Relaxed structures: MoO3

In MoO3, one Mo atom in 8 (site 2 of 2) was replaced by Li, Zr or Ru. All runs used one cell of 32 atoms, in which the atoms and the lattice relaxed.

Zr substituting for Mo (site 2 of 2) in MoO3 (P21/c), 1 in 8, spin-polarized, relaxed in r2SCAN:
32
Lattice="7.425 -0.0135 -0.0622 -0.0131 7.7522 0.0231 0.0869 0.0232 7.8469" pbc="T T T"
O 3.932 0.22 1.605
O 1.804 2.179 1.561
Mo 5.511 3.625 1.634
O 5.756 1.922 1.684
O 3.682 3.664 1.767
Zr 1.959 0.079 1.898
O 7.367 7.698 1.888
O 0.018 3.981 2.173
O 5.44 5.712 2.207
Mo 5.582 7.459 2.225
Mo 1.815 4.043 2.319
O 2.117 5.797 2.317
O 5.486 0.102 3.896
O 5.43 3.54 3.885
O 2.091 0.433 3.962
O 2.027 3.652 3.977
Mo 5.687 3.572 5.595
O 5.425 5.774 5.64
O 2.057 5.875 5.551
Mo 1.798 0.384 5.722
O 7.442 4.014 5.671
O 7.474 7.652 5.73
O 5.761 1.877 6.01
O 3.737 0.149 6.093
O 1.711 2.059 6.136
O 3.764 3.785 6.073
Mo 1.995 4.25 6.139
Mo 5.494 7.446 6.099
O 1.888 7.486 7.675
O 5.786 4.022 7.806
O 1.763 4.426 7.832
O 5.78 7.343 7.787

Zr substituting for Mo (site 2 of 2) in MoO3 (P21/c), 1 in 8, spin-polarized, relaxed in PBEsol (doubtful):
32
Lattice="7.6976 -0.0037 -0.0685 -0.0037 7.6929 -0.0008 0.0825 -0.0008 7.7481" pbc="T T T"
O 5.767 7.637 -0.045
Mo 5.603 3.662 1.676
Zr 2.039 0.026 1.82
O 4.079 0.072 1.825
O 7.658 0.086 1.781
O 2.039 2.084 1.833
O 2.029 5.657 1.833
O 5.794 1.921 1.883
O 3.868 3.835 1.932
O 7.664 3.839 1.909
O 5.846 5.712 1.954
Mo 5.887 7.477 2.126
Mo 1.728 3.872 2.156
O 5.816 3.803 3.824
O 1.909 3.888 3.91
O 2.044 7.656 3.919
O 5.863 7.667 3.878
Mo 6.011 3.651 5.556
O 7.705 0.017 5.711
Mo 1.764 0.243 5.702
O 1.899 2.009 5.744
O 7.747 3.883 5.743
O 3.912 0.062 5.781
O 5.867 1.906 5.767
O 3.911 3.846 5.798
O 5.764 5.744 5.771
O 1.992 5.801 5.79
Mo 2.17 4.059 5.992
Mo 5.643 7.491 5.968
O 2.087 7.662 7.521
O 5.815 3.835 7.684
O 1.979 3.904 7.728

Ru substituting for Mo (site 2 of 2) in MoO3 (P21/c), 1 in 8, spin-polarized, relaxed in r2SCAN:
32
Lattice="7.2305 -0.0136 -0.1742 -0.0146 7.492 0.0064 -0.0333 0.0059 7.7475" pbc="T T T"
O 1.436 0.343 -0.006
O 1.511 3.551 0.016
O 5.175 1.856 1.436
Mo 5.357 3.585 1.465
O 3.581 4.047 1.543
O 3.634 7.245 1.471
Ru 1.781 0.249 1.68
O 1.454 5.733 1.775
O 7.172 0.368 2.029
O 2.199 1.89 2.114
Mo 5.373 7.292 2.115
Mo 1.738 4.045 2.197
O 5.672 5.548 2.162
O 0.022 3.47 2.256
O 5.099 3.334 3.712
O 5.065 0.176 3.771
O 2.074 7.323 3.78
O 2.126 4.108 3.873
Mo 1.716 0.176 5.428
Mo 5.494 3.455 5.381
O 1.532 1.917 5.462
O -0.012 4.022 5.474
O 5.04 5.53 5.459
O -0.037 7.186 5.503
O 5.739 1.788 5.867
Mo 5.29 7.196 5.948
O 3.601 3.44 6.043
O 3.573 0.262 6.069
Mo 1.866 3.929 6.12
O 2.023 5.674 6.128
O 5.7 3.962 7.569
O 5.695 7.065 7.609

Ru substituting for Mo (site 2 of 2) in MoO3 (P21/c), 1 in 8, spin-polarized, relaxed in PBEsol (doubtful):
32
Lattice="7.3621 -0.0059 -0.115 -0.0068 7.4143 0.0134 0.0296 0.0131 7.7537" pbc="T T T"
O 1.59 0.162 -0.014
O 1.593 3.644 0.013
O 5.702 7.145 -0.04
Mo 5.447 3.598 1.533
O 5.309 1.82 1.591
O 3.685 3.966 1.607
Ru 1.874 0.107 1.694
O 3.677 7.194 1.696
O 1.602 5.612 1.851
O 2.121 1.895 1.975
O 0.014 0.275 2.14
O 7.364 3.471 2.103
O 5.755 5.519 2.101
Mo 1.773 3.826 2.199
Mo 5.568 7.299 2.154
O 5.309 0.159 3.839
O 5.289 3.445 3.759
O 2.038 7.376 3.8
O 2.144 3.88 3.898
Mo 5.698 3.523 5.437
Mo 1.73 0.138 5.489
O 0.051 4.01 5.508
O 7.351 7.123 5.486
O 1.579 1.909 5.643
O 5.208 5.516 5.595
O 5.876 1.807 5.863
O 3.666 0.299 6.02
O 2.143 5.632 5.972
Mo 5.389 7.231 6.016
O 3.739 3.422 6.053
Mo 2.013 3.849 6.087
O 5.832 3.881 7.612

Ru substituting for Mo (site 2 of 2) in MoO3 (P21/c), 1 in 8, spin-polarized, relaxed in HSE06 (doubtful):
32
Lattice="7.2402 -0.0127 -0.0993 -0.0135 7.687 -0.006 0.0529 -0.0068 8.0004" pbc="T T T"
O 1.7 3.921 -0.003
O 1.593 0.159 0.091
Mo 5.439 3.615 1.589
O 3.692 7.545 1.676
Ru 1.811 0.247 1.765
O 5.248 1.932 1.796
O 3.594 4.051 1.827
O 7.16 0.277 2.035
O 1.611 5.919 2.046
O 2.054 1.913 2.075
O 0.062 3.665 2.076
O 5.64 5.673 2.07
Mo 5.42 7.401 2.239
Mo 1.816 4.21 2.295
O 2.023 0.052 3.925
O 5.336 3.599 3.921
O 5.231 7.598 3.933
O 1.949 4.072 3.981
Mo 1.842 0.252 5.61
Mo 5.467 3.497 5.608
O 1.71 1.952 5.848
O 0.059 7.505 5.806
O 5.617 1.807 5.913
O 0.036 3.957 5.889
O 5.309 5.651 5.864
O 3.638 0.101 6.139
O 3.646 3.66 6.055
O 1.986 5.815 6.114
Mo 5.44 7.34 6.177
Mo 1.854 4.109 6.31
O 5.666 7.411 7.848
O 5.584 3.789 7.901
